Relaxed structures: CaCdC2O6

In CaCdC2O6, every Ca atom was replaced by Mg, Fe or Zn. Each began in the structure of CaCdC2O6, and the atoms and the lattice relaxed within its symmetry.

CaCdC2O6 (R-3), relaxed in LDA (CP2K):
{"group": "R-3", "cell": {"a": 4.956, "c": 16.158}, "sites": [["C", "6c", 0, 0, 0.2527], ["Ca", "3b", 0, 0, 0.5], ["Cd", "3a", 0, 0, 0], ["O", "18f", 0.0015, 0.7412, 0.2519]]}

MgCdC2O6 (R-3), relaxed in LDA (CP2K):
{"group": "R-3", "cell": {"a": 4.781, "c": 15.24}, "sites": [["C", "6c", 0, 0, 0.2451], ["Cd", "3a", 0, 0, 0], ["Mg", "3b", 0, 0, 0.5], ["O", "18f", 0.0271, 0.7457, 0.2456]]}

ZnCdC2O6 (R-3), relaxed in PBEsol (GPAW):
{"group": "R-3", "cell": {"a": 4.791, "c": 15.533}, "sites": [["C", "6c", 0, 0, 0.2447], ["Cd", "3a", 0, 0, 0], ["O", "18f", 0.0223, 0.7423, 0.2454], ["Zn", "3b", 0, 0, 0.5]]}

ZnCdC2O6 (R-3), relaxed in LDA (CP2K):
{"group": "R-3", "cell": {"a": 4.769, "c": 15.29}, "sites": [["C", "6c", 0, 0, 0.2444], ["Cd", "3a", 0, 0, 0], ["O", "18f", 0.0247, 0.2812, 0.2452], ["Zn", "3b", 0, 0, 0.5]]}

CdFeC2O6 (R-3), held on the lattice of CaCdC2O6, spin-polarized, relaxed in PBEsol (GPAW):
{"group": "R-3", "cell": {"a": 4.973, "c": 16.495}, "sites": [["C", "6c", 0, 0, 0.245], ["Cd", "3a", 0, 0, 0], ["Fe", "3b", 0, 0, 0.5], ["O", "18f", 0.02, 0.2713, 0.2454]]}
